Relaxed structures: Cu2ZnTiS2Se2

The Cu and Ti atoms of Cu2ZnTiS2Se2 were arranged in different patterns on the sites that they share. All patterns used one cell of 16 atoms with 6 of these sites, and the atoms and the lattice relaxed.

Cu2ZnTiS2Se2 (C2), relaxed in r2SCAN:
{"group": "C2", "cell": {"a": 7.702, "b": 10.896, "c": 5.426, "beta": 134.44}, "sites": [["Cu", "2a", 0, 0.7229, 0], ["Cu", "2b", 0, 0, 0.5], ["S", "4c", 0.249, 0.1133, 0.9988], ["Se", "4c", 0.2441, 0.8651, 0.4864], ["Ti", "2b", 0, 0.499, 0.5], ["Zn", "2a", 0, 0.2362, 0]]}

Cu2ZnTiS2Se2 (C2), relaxed in PBEsol:
{"group": "C2", "cell": {"a": 7.621, "b": 10.803, "c": 5.357, "beta": 134.12}, "sites": [["Cu", "2a", 0, 0.7214, 0], ["Cu", "2b", 0, 0.999, 0.5], ["S", "4c", 0.2459, 0.1133, 0.9929], ["Se", "4c", 0.2419, 0.8648, 0.4818], ["Ti", "2b", 0, 0.501, 0.5], ["Zn", "2a", 0, 0.2373, 0]]}

Cu2ZnTiS2Se2 (Ama2), spin-polarized, relaxed in PBEsol:
{"group": "Ama2", "cell": {"a": 7.533, "b": 7.625, "c": 11.001}, "sites": [["Cu", "4a", 0, 0, 0.2452], ["Cu", "4b", 0.25, 0.2835, 0.4663], ["S", "8c", 0.0018, 0.258, 0.8631], ["Se", "4b", 0.25, 0.0222, 0.6102], ["Se", "4b", 0.25, 0.497, 0.619], ["Ti", "4a", 0, 0, 0.7577], ["Zn", "4b", 0.25, 0.2415, 0.9902]]}

Cu2ZnTiS2Se2 (Aem2), relaxed in PBEsol:
{"group": "Aem2", "cell": {"a": 7.579, "b": 7.755, "c": 10.838}, "sites": [["Cu", "4b", 0.5, 0, 0.2593], ["Cu", "4c", 0.2456, 0.25, 0.4774], ["S", "4c", 0.005, 0.25, 0.8643], ["S", "4c", 0.4877, 0.25, 0.3607], ["Se", "8d", 0.255, 0.0059, 0.6145], ["Ti", "4a", 0, 0, 0.241], ["Zn", "4c", 0.2754, 0.25, 0.9833]]}
